Computed properties of Ca2SnGeO6 (I4/m)

Ca2SnGeO6 was modelled from CaTiO3 (I4/mcm) by replacing 50% of the Ti by Ge in an ordered pattern, then replacing Ti by Sn.

VASP relaxed the cell in HSE06, with PBE PAW potentials (O, Ca_sv, Ge_d, Sn_d), a 520 eV cutoff, Gaussian smearing of 0.02 eV, 25% exact exchange screened at 0.2 1/Å, and energies, forces and stresses corrected to twice the k-points along each axis by r2SCAN's change. A copy was also relaxed with r2SCAN (VASP) and the machine-learned potential MACE-MPA-0.

Computing times, on virtual CPUs of a shared Intel Xeon server
Method | k-points | One run
HSE06 (VASP) | 3×3×3 | 5.4 min on 8 CPUs
r2SCAN (VASP) | 7×7×7 | 6.8 min on 1 CPU
TASK (VASP) | 7×7×7 | 32 min on 1 CPU
G0W0@PBEsol (VASP) | 4×4×4 | 19 min on 16 CPUs
evGW@r2SCAN (VASP) | 3×3×3 | 16 min on 16 CPUs
G0W0+BSE (VASP) | 6×6×6 | 19 min on 16 CPUs
MACE-MPA-0 | n/a | under 1 s on 1 CPU
One run is the wall time to compute the 10-atom cell from scratch, at fixed geometry with those k-points, plus any analysis of its bands, orbitals and charges, which differs between methods. Semilocal runs correct the energies, forces and stresses of HSE06 (VASP) for a coarse k-mesh, and a single run's time leaves them out. The time of a method with +BSE in its name includes its semilocal bands and screening, but not the run whose gap it borrows.

A machine-learned potential finds that this structure, once disturbed, distorts and gains at least 39 meV per atom. Optical values are for the mean permittivity over polarisations, from direct transitions, broadened by 0.1 eV or more, and lack excitons, local fields and phonons. They have a k-mesh of their own (12×12×12), which can leave them a few per cent off. For HSE06 they come from its own bands, often on a coarser mesh. The onset of absorption is not the band gap. In tests on known crystals, it was typically 23% too low in PBEsol and 8% too low in r2SCAN, but 9% too high with the hybrid HSE06. The HSE06 k-mesh is coarse, which can put its gap about 0.05 eV off.

data_Ca2SnGeO6
_symmetry_space_group_name_H-M 'I4/m'
_symmetry_Int_Tables_number 87
_cell_length_a 5.387
_cell_length_b 5.387
_cell_length_c 7.856
_cell_angle_alpha 90
_cell_angle_beta 90
_cell_angle_gamma 90
loop_
_atom_site_label
_atom_site_fract_x
_atom_site_fract_y
_atom_site_fract_z
O1 0 0 0.241
O2 0.3012 0.1783 0
Ca1 0 0.5 0.25
Ge1 0 0 0
Sn1 0 0 0.5

Method | Band gap (eV) | Formation energy (eV/atom) | Volume per atom (Å³) | Onset of strong absorption (10 per μm), in eV
HSE06 | 3.90 | −2.305 | 11.40 | 5.33
r2SCAN | 2.83 | −2.481 | 11.46 | 4.31
MACE-MPA-0 | n/a | −2.350 | 11.86 | n/a

In HSE06 the gap is direct; the valence edge is mainly O p; the conduction edge is mainly Sn s, Ge s and O s. evGW@r2SCAN tends to overestimate gaps. The self-consistent evGW@r2SCAN in the program VASP gives a band gap of 5.10 eV. Local-orbital optB88-vdW in the program SIESTA disagrees on the band gap, giving 1.58 eV. Excitons were added by the Bethe-Salpeter equation (G0W0+BSE, in VASP), on r2SCAN bands moved rigidly to the gap of G0W0@PBEsol. The equation's k-mesh and limited bands can put its refractive index 5% off, or 10% near the absorption edge. Too narrow a borrowed gap puts the excitons too low by as much, and an index too high. In G0W0+BSE, the mean refractive index at 589 nm is 2.01.

At 0 K, MACE-MPA-0 finds it unstable, with imaginary vibration at the zone centre (down to 146i cm⁻¹).